Relaxed structures: WMoO6

The Mo and W atoms of WMoO6 were arranged in different patterns on the sites that they share. All patterns used one cell of 16 atoms with 4 of these sites, and the atoms and the lattice relaxed.

WMoO6 (Cmcm), Cmcm order with 100% unlike pairs, relaxed in PBEsol (Quantum ESPRESSO):
{"group": "Cmcm", "cell": {"a": 7.511, "b": 7.916, "c": 7.47}, "sites": [["Mo", "4c", 0, 0.2125, 0.75], ["O", "4c", 0, 0.0056, 0.25], ["O", "4c", 0, 0.4935, 0.75], ["O", "8f", 0, 0.2482, 0.0006], ["O", "8g", 0.2489, 0.2432, 0.75], ["W", "4c", 0, 0.2868, 0.25]]}

WMoO6 (Cmcm), Cmcm order with 67% unlike pairs, unstable to distortion according to a learned potential, relaxed in PBEsol (Quantum ESPRESSO):
{"group": "Cmcm", "cell": {"a": 7.512, "b": 7.916, "c": 7.469}, "sites": [["Mo", "4c", 0, 0.0371, 0.25], ["O", "4a", 0, 0, 0], ["O", "4b", 0, 0.5, 0], ["O", "4c", 0, 0.2433, 0.75], ["O", "4c", 0, 0.2554, 0.25], ["O", "8g", 0.2497, 0.0068, 0.25], ["W", "4c", 0, 0.4628, 0.75]]}
